Li2Ti2MnO7 (P21/m)

The starting structure is that of Li2Ti3O7 (P21/m), with the Ti on one of its sites replaced by Mn.

Method
VASP relaxed the atoms and the lattice in PBE+U, with PBE PAW potentials (Li_sv, O, Ti_pv, Mn_pv), a 520 eV cutoff, Gaussian smearing of 0.05 eV, U = 3.9 eV on Mn d and 3×6×3 k-points along the computed cell's own vectors. r2SCAN was run once at that geometry, with no U, from the same starting spins. The spins are collinear and spin–orbit coupling is left out, so no moment has an orbital part. An atom's moment is the part within a sphere round it, so the atoms' moments needn't add up to the cell's. In a test, such moments on V to Ni lay typically 0.2 to 0.4 μB from measured ordered moments. In a test, a search of spin orders like the one below ended with antiparallel spins for three in four known antiferromagnets, and with parallel ones for seven in eight ferromagnets.

Computing times, on virtual CPUs of a shared Intel Xeon server
Method | k-points | Work | Runs | Total CPU time
PBE+U (VASP) | 3×6×3 | 1 cell of 24 atoms, relaxed | 3 | 80 min
r2SCAN (VASP) | 3×6×3 | 1 cell of 24 atoms, fixed geometry | 1 | 62 min
A total includes any relaxation, mostly from another method's geometry, and further runs for band edges, spin states, other properties or references, whose cells and meshes can differ.

The PBE+U formation energy is against the pure elements, each relaxed by the same method but with no U on Mn. It includes the fitted corrections of Wang et al. (2021) that the Materials Project uses: −0.687 eV for each O and −1.668 eV for each Mn. In a test on known compounds, such values lay typically 0.05 eV per atom from measured enthalpies, and over 0.18 in one case of ten. It doesn't show whether the crystal is stable against other compounds.

Structure
The crystal is monoclinic, P21/m (No. 11), with a = 7.490 Å, b = 3.775 Å, c = 9.321 Å, β = 96.4°. These and the sites are of the conventional cell, and the computed one has 24 atoms.

Element | Site | Position | Spin moment in PBE+U (μB) | Spin moment in r2SCAN (μB)
Li | 2e | 0.4002, 1/4, 0.1828 | 0.00 | 0.00
Li | 2e | 0.5625, 1/4, 0.5882 | 0.00 | 0.00
O | 2e | 0.2548, 3/4, 0.1666 | 0.00 | 0.00
O | 2e | 0.1773, 3/4, 0.4584 | −0.02 | 0.00
O | 2e | 0.5101, 1/4, 0.3768 | 0.00 | 0.08
O | 2e | 0.6465, 1/4, 0.1326 | −0.04 | −0.01
O | 2e | 0.9870, 1/4, 0.2520 | −0.02 | 0.00
O | 2e | 0.2068, 1/4, 0.6656 | −0.04 | 0.01
O | 2e | 0.0958, 1/4, 0.9546 | 0.00 | 0.00
Ti | 2e | 0.8362, 1/4, 0.0273 | 0.01 | 0.01
Ti | 2e | 0.0486, 3/4, 0.2899 | 0.01 | 0.01
Mn | 2e | 0.7378, 1/4, 0.3346 | 3.04 | 2.81

Results
Property | Method and value
Net spin moment of the 24-atom cell | PBE+U gives 6.00 μB, r2SCAN gives 6.00 μB
Formation energy | PBE+U gives −2.784 eV/atom
Volume | PBE+U gives 10.91 Å³ per atom

In PBE+U the state given has parallel spins, and a gap at the computed k-points. Its spins started with sizes of 0.6 μB on Ti and 5 μB on Mn. The crystal was first relaxed from a start with parallel spins, and one other pattern of signs was then tried at that geometry. The first state is the one given. The other had antiparallel spins that cancel, and lay within 1 meV per atom of Mn of it, above or below. So small a difference leaves the true order open. The relaxation kept the symmetry of the atoms and their starting spins. Any distortions of under 0.02 Å were then averaged out.